Relaxed structures: MgNiZn

A uniaxial stress strained MgNiZn along [100]. Positive strain is tensile. Indices refer to the conventional cell of the ordered crystal (Imma). On the cubic axes of the simpler crystal in which Ni and Zn aren't told apart, [100] is of the type <110>. The atoms and the rest of the lattice relaxed, so that the only stress is the imposed one.

MgNiZn (Imma), -0.75% uniaxial strain along [100], relaxed in PBEsol (VASP):
{"group": "Imma", "cell": {"a": 4.876, "b": 5.07, "c": 6.792}, "sites": [["Mg", "4e", 0, 0.25, 0.1332], ["Ni", "4b", 0, 0, 0.5], ["Zn", "4d", 0.25, 0.25, 0.75]]}

MgNiZn (Imma), -1.5% uniaxial strain along [100], relaxed in PBEsol (VASP):
{"group": "Imma", "cell": {"a": 4.839, "b": 5.074, "c": 6.814}, "sites": [["Mg", "4e", 0, 0.25, 0.1326], ["Ni", "4b", 0, 0, 0.5], ["Zn", "4d", 0.25, 0.25, 0.75]]}

MgNiZn (Imma), -2.25% uniaxial strain along [100], relaxed in PBEsol (VASP):
{"group": "Imma", "cell": {"a": 4.802, "b": 5.077, "c": 6.837}, "sites": [["Mg", "4e", 0, 0.25, 0.132], ["Ni", "4b", 0, 0, 0.5], ["Zn", "4d", 0.25, 0.25, 0.75]]}

MgNiZn (Imma), -2.25% uniaxial strain along [100], other dimensions held, relaxed in PBEsol (VASP):
{"group": "Imma", "cell": {"a": 4.802, "b": 5.067, "c": 6.771}, "sites": [["Mg", "4e", 0, 0.25, 0.1324], ["Ni", "4b", 0, 0, 0.5], ["Zn", "4d", 0.25, 0.25, 0.75]]}
